Relaxed structures: CdZn7SeTe7

In CdZn7SeTe7, one Te atom in 14 (site 2 of 7) was replaced by S, I or Bi. All runs used one cell of 32 atoms, in which the atoms and the lattice relaxed.

S substituting for Te (site 2 of 7) in CdZn7SeTe7 (P1), 1 in 14, relaxed in r2SCAN:
32
Lattice="7.9675 2.1381 0.0005 0.0005 8.5505 0.0025 1.0847 2.1416 13.1335" pbc="T T T"
Te 4.464 2.162 0.929
Te 4.442 6.388 0.936
Te 0.239 2.169 1.503
Te 0.205 6.386 1.497
Zn 6.826 2.157 2.132
Zn 6.786 6.398 2.175
Zn 2.552 2.145 2.771
Zn 2.52 6.407 2.766
Te 2.749 4.279 4.318
Te 2.723 8.548 4.3
Te 6.486 6.421 4.78
Te 6.476 10.687 4.767
Zn 5.096 8.543 5.429
Zn 5.122 4.289 5.462
Zn 0.803 4.291 6.125
Zn 0.789 8.536 6.126
Se 0.911 2.141 7.433
Se 0.949 6.411 7.49
Te 4.813 8.521 8.026
Te 4.859 4.312 8.065
Cd 3.237 2.151 8.686
Cd 3.212 6.408 8.916
Zn 7.152 8.546 9.213
Zn 7.22 4.282 9.261
Te 7.324 6.441 10.797
Te 7.406 10.662 10.773
S 2.994 6.409 11.492
Te 3.003 10.701 11.469
Zn 1.733 4.445 12.043
Zn 1.777 8.39 12.043
Zn 5.188 6.417 12.479
Zn 5.413 10.691 12.547

S substituting for Te (site 2 of 7) in CdZn7SeTe7 (P1), 1 in 14, relaxed in PBEsol:
32
Lattice="7.9029 2.122 -0.0025 -0.0001 8.4885 0.0015 1.0713 2.1244 13.0227" pbc="T T T"
Te 4.426 2.147 0.919
Te 4.401 6.34 0.924
Te 0.236 2.154 1.49
Te 0.197 6.339 1.482
Zn 6.77 2.143 2.109
Zn 6.726 6.349 2.153
Zn 2.532 2.129 2.748
Zn 2.495 6.359 2.74
Te 2.727 4.248 4.28
Te 2.697 8.484 4.26
Te 6.433 6.374 4.737
Te 6.423 10.609 4.722
Zn 5.081 4.257 5.414
Zn 5.052 8.482 5.375
Zn 0.799 4.26 6.077
Zn 0.784 8.473 6.079
Se 0.905 2.125 7.372
Se 0.941 6.364 7.428
Te 4.818 4.279 7.999
Te 4.767 8.457 7.954
Cd 3.211 2.134 8.616
Cd 3.185 6.358 8.838
Zn 7.088 8.482 9.133
Zn 7.163 4.25 9.186
Te 7.257 6.393 10.707
Te 7.34 10.582 10.681
S 2.964 6.36 11.385
Te 2.969 10.623 11.372
Zn 1.714 4.414 11.938
Zn 1.76 8.324 11.938
Zn 5.138 6.368 12.368
Zn 5.363 10.612 12.439

I substituting for Te (site 2 of 7) in CdZn7SeTe7 (P1), 1 in 14, relaxed in r2SCAN:
32
Lattice="8.0504 2.1863 -0.001 0.0041 8.7299 -0.0029 1.0965 2.1784 13.2299" pbc="T T T"
Te 4.534 2.164 0.98
Te 4.526 6.57 0.975
Te 0.202 2.188 1.577
Te 0.212 6.537 1.584
Zn 6.875 6.553 2.222
Zn 6.898 10.912 2.221
Zn 2.575 2.184 2.823
Zn 2.577 6.544 2.829
Te 2.739 4.364 4.337
Te 2.747 8.729 4.331
Te 6.522 6.546 4.82
Te 6.529 10.915 4.815
Zn 5.156 4.363 5.436
Zn 5.164 8.734 5.434
Zn 0.774 4.356 6.21
Zn 0.785 8.731 6.201
Se 0.902 2.177 7.469
Se 0.903 6.546 7.472
Te 4.9 4.336 8.067
Te 4.919 8.76 8.07
Cd 3.303 6.555 8.507
Cd 3.227 2.179 8.699
Zn 7.269 4.351 9.261
Zn 7.284 8.746 9.281
Te 7.422 6.543 10.799
Te 7.41 10.92 10.828
Te 3.078 10.904 11.52
I 3.055 6.548 11.55
Zn 1.59 4.209 12.221
Zn 1.58 8.883 12.23
Zn 5.484 10.913 12.671
Zn 5.698 6.543 12.792

I substituting for Te (site 2 of 7) in CdZn7SeTe7 (P1), 1 in 14, relaxed in PBEsol:
32
Lattice="7.9789 2.17 -0.0063 0.0065 8.6557 -0.006 1.0798 2.1555 13.1221" pbc="T T T"
Te 4.488 2.146 0.97
Te 4.48 6.515 0.961
Te 0.2 2.17 1.566
Te 0.208 6.48 1.571
Zn 6.811 6.497 2.197
Zn 6.837 10.822 2.194
Zn 2.551 2.164 2.798
Zn 2.555 6.486 2.799
Te 2.709 4.326 4.299
Te 2.719 8.653 4.291
Te 6.465 6.49 4.778
Te 6.472 10.822 4.772
Zn 5.105 4.327 5.389
Zn 5.115 8.659 5.384
Zn 0.783 8.65 6.144
Zn 0.771 4.318 6.155
Se 0.894 2.154 7.403
Se 0.901 6.487 7.41
Te 4.852 4.296 8
Te 4.874 8.689 7.998
Cd 3.278 6.501 8.456
Cd 3.195 2.161 8.63
Zn 7.205 4.312 9.184
Zn 7.219 8.669 9.202
Te 7.348 6.486 10.703
Te 7.34 10.825 10.732
Te 3.048 10.809 11.417
I 3.02 6.49 11.456
Zn 1.577 4.185 12.118
Zn 1.57 8.794 12.126
Zn 5.433 10.817 12.56
Zn 5.619 6.483 12.67

Bi substituting for Te (site 2 of 7) in CdZn7SeTe7 (P1), 1 in 14, relaxed in r2SCAN:
32
Lattice="8.0728 2.126 0.0099 -0.0106 8.5439 0.0052 1.111 2.1427 13.3061" pbc="T T T"
Te 4.587 2.121 1.025
Te 4.591 6.409 1.029
Te 0.236 2.132 1.566
Te 0.245 6.427 1.573
Zn 6.94 6.414 2.249
Zn 6.91 10.663 2.27
Zn 2.594 2.129 2.801
Zn 2.602 6.412 2.807
Te 2.768 4.268 4.366
Te 2.773 8.544 4.382
Te 6.572 6.402 4.849
Te 6.569 10.682 4.864
Zn 5.168 4.268 5.482
Zn 5.177 8.54 5.5
Zn 0.793 4.269 6.183
Zn 0.793 8.553 6.191
Se 0.933 2.14 7.548
Se 0.897 6.41 7.514
Te 4.918 4.286 8.076
Te 4.916 8.529 8.097
Cd 3.291 2.137 8.796
Cd 3.215 6.401 8.821
Zn 7.255 4.281 9.325
Zn 7.265 8.541 9.335
Te 7.432 6.402 10.921
Te 7.392 10.691 10.918
Bi 3.097 6.421 11.616
Te 3.059 10.673 11.614
Zn 1.62 4.253 12.255
Zn 1.591 8.546 12.259
Zn 5.478 6.408 12.769
Zn 5.463 10.677 12.768

Bi substituting for Te (site 2 of 7) in CdZn7SeTe7 (P1), 1 in 14, relaxed in PBEsol:
32
Lattice="8.0085 2.1113 0.0019 -0.0078 8.4743 0.004 1.0901 2.1238 13.2012" pbc="T T T"
Te 4.543 2.106 1.009
Te 4.553 6.356 1.013
Te 0.226 2.109 1.556
Te 0.241 6.376 1.56
Zn 6.885 6.364 2.226
Zn 6.849 10.576 2.249
Zn 2.568 2.111 2.772
Zn 2.582 6.359 2.779
Te 2.738 4.233 4.327
Te 2.747 8.474 4.341
Te 6.515 6.351 4.805
Te 6.514 10.596 4.823
Zn 5.12 4.234 5.431
Zn 5.131 8.473 5.45
Zn 0.786 4.233 6.137
Zn 0.789 8.483 6.143
Se 0.926 2.121 7.49
Se 0.892 6.357 7.455
Te 4.87 4.254 8.007
Te 4.873 8.461 8.028
Cd 3.263 2.119 8.731
Cd 3.191 6.353 8.75
Zn 7.191 4.246 9.244
Zn 7.207 8.472 9.256
Te 7.366 6.349 10.827
Te 7.32 10.605 10.825
Bi 3.059 6.369 11.523
Te 3.021 10.585 11.517
Zn 1.601 4.224 12.162
Zn 1.564 8.478 12.163
Zn 5.437 6.357 12.656
Zn 5.405 10.589 12.658
